Crystal record: Co3ZnCr2O8 (C2)

The starting structure is that of CuCo5O8 (R-3m), with the Co on one of its sites replaced by Cr, and Cu replaced by Zn.

VASP relaxed the atoms and the lattice in PBE+U, with PBE PAW potentials (O, Cr_pv, Co, Zn), a 520 eV cutoff, Gaussian smearing of 0.05 eV, U = 3.7 eV on Cr d, U = 3.32 eV on Co d and 5×5×3 k-points along the computed cell's own vectors. r2SCAN was run once at that geometry, with no U, from the same starting spins. Its potential for Cr has the 3p shell in the core. The spins are collinear and spin–orbit coupling is left out, so no moment has an orbital part. An atom's moment is the part within a sphere round it, so the atoms' moments needn't add up to the cell's. In a test, such moments on V to Ni lay typically 0.2 to 0.4 μB from measured ordered moments. In a test, a search of spin orders like the one below ended with antiparallel spins for three in four known antiferromagnets, and with parallel ones for seven in eight ferromagnets.

Computing times, on virtual CPUs of a shared server
Method | k-points | Work | Runs | Total CPU time
PBE+U (VASP) | 5×5×3 | 1 cell of 28 atoms, relaxed | 24 | 15 h
r2SCAN (VASP) | 5×5×3 | 1 cell of 28 atoms, fixed geometry | 1 | 7.4 h
A total includes any relaxation, mostly from another method's geometry, and further runs for band edges, spin states, other properties or references, whose cells and meshes can differ.

The relaxed crystal lies within 0.1 Å of the higher symmetry R-3m. In a test of crystals so near a higher symmetry, about one in twenty had stopped over 1 meV per atom short of its minimum. The PBE+U formation energy is against the pure elements, each relaxed by the same method but with no U on Cr or Co. It includes the fitted corrections of Wang et al. (2021) that the Materials Project uses: −0.687 eV for each O, −1.999 eV for each Cr and −1.638 eV for each Co. In a test on known compounds, such values lay typically 0.05 eV per atom from measured enthalpies, and over 0.18 in one case of ten. It doesn't show whether the crystal is stable against other compounds.

The crystal is monoclinic (C2). Its 28-atom cell in extended XYZ format, in Å:
28
Lattice="5.9629 0 0 -2.9814 -1.7144 -4.8683 0 10.3158 -0.0103" pbc="T T T"
O 2.992 8.59 -1.253
O 2.992 5.169 -3.63
O -1.482 7.745 -3.687
O -0.006 8.585 -1.193
O 1.486 6.022 -1.191
O 4.481 6.014 -1.197
O 1.486 7.738 -3.693
O -0.006 5.174 -3.691
O 0.011 3.432 -1.248
O 0.011 0.011 -3.625
O 1.499 2.587 -3.682
O 2.975 3.427 -1.188
O 4.467 0.864 -1.186
O 1.499 0.856 -1.192
O -1.496 2.58 -3.688
O 2.975 0.016 -3.685
Cr 2.98 5.161 -1.816
Cr 2.98 8.598 -3.068
Cr -0.001 0.003 -1.811
Cr -0.001 3.44 -3.063
Co 2.989 0 0
Co 1.48 7.758 -0.015
Co 1.48 6.001 -4.869
Co 0.007 5.158 -0.005
Co 4.462 2.6 -0.01
Co -1.501 0.844 -4.864
Zn 0 6.88 -2.442
Zn 2.981 1.722 -2.437

Spin moments in μB, in the same order of atoms:
PBE+U: 0.05 −0.05 0.08 0.03 −0.03 −0.08 0.03 −0.03 −0.05 0.05 −0.08 −0.03 0.03 0.08 −0.03 0.03 2.02 −2.02 −2.02 2.02 2.68 2.68 −2.68 −2.68 −2.68 2.68 0.00 0.00
r2SCAN: 0.04 −0.04 0.09 0.02 −0.02 −0.09 0.02 −0.02 −0.04 0.04 −0.09 −0.02 0.02 0.09 −0.02 0.02 1.91 −1.91 −1.91 1.91 2.63 2.63 −2.63 −2.63 −2.63 2.63 0.00 0.00

Property | Method and value
Net spin moment of the 28-atom cell | PBE+U gives 0.00 μB, r2SCAN gives 0.00 μB
Formation energy | PBE+U gives −1.613 eV/atom
Volume | PBE+U gives 10.70 Å³ per atom

In PBE+U the state given has antiparallel spins that cancel, and a gap at the computed k-points. Its spins started with sizes of 4 μB on Cr and 4 μB on Co. The cell was doubled to hold this order. The crystal was first relaxed from a start with parallel spins, and two other patterns of signs were then tried at that geometry. The lower lay 10 meV per atom of Co or Cr below the first state, so it was relaxed in its turn and is the one given. The first had parallel spins, with a net moment of 26.00 μB for this cell. So small a difference leaves the true order open. The same was done from low starting moments on Co, which ended 101 meV per atom higher, with up to 0.3 μB on Co. The relaxation kept the symmetry of the atoms and their starting spins. Any distortions of under 0.02 Å were then averaged out. The crystal started in the space group R-3m and ended in C2. That change may belong to this one state at 0 K, and need not be seen in a sample.